Relaxed structures: ZrO2

In ZrO2, every Zr atom was replaced by Ti, Sn or Hf. Each began in the structure of ZrO2, and the atoms and the lattice relaxed within its symmetry.

ZrO2 (I41/amd), relaxed in LDA (VASP):
{"group": "I4_1/amd", "origin": 2, "cell": {"a": 3.976, "c": 10.6}, "sites": [["O", "8e", 0, 0.25, 0.0763], ["Zr", "4a", 0, 0.25, 0.875]]}

TiO2 (I41/amd), relaxed in LDA (VASP):
{"group": "I4_1/amd", "origin": 2, "cell": {"a": 3.747, "c": 9.467}, "sites": [["O", "8e", 0, 0.25, 0.1669], ["Ti", "4b", 0, 0.25, 0.375]]}

SnO2 (I41/amd), relaxed in LDA (VASP):
{"group": "I4_1/amd", "origin": 2, "cell": {"a": 3.979, "c": 10.21}, "sites": [["O", "8e", 0, 0.25, 0.0779], ["Sn", "4a", 0, 0.25, 0.875]]}

SnO2 (I41/amd), held on the lattice of ZrO2, relaxed in LDA (VASP):
{"group": "I4_1/amd", "origin": 2, "cell": {"a": 3.976, "c": 10.6}, "sites": [["O", "8e", 0, 0.25, 0.176], ["Sn", "4b", 0, 0.25, 0.375]]}
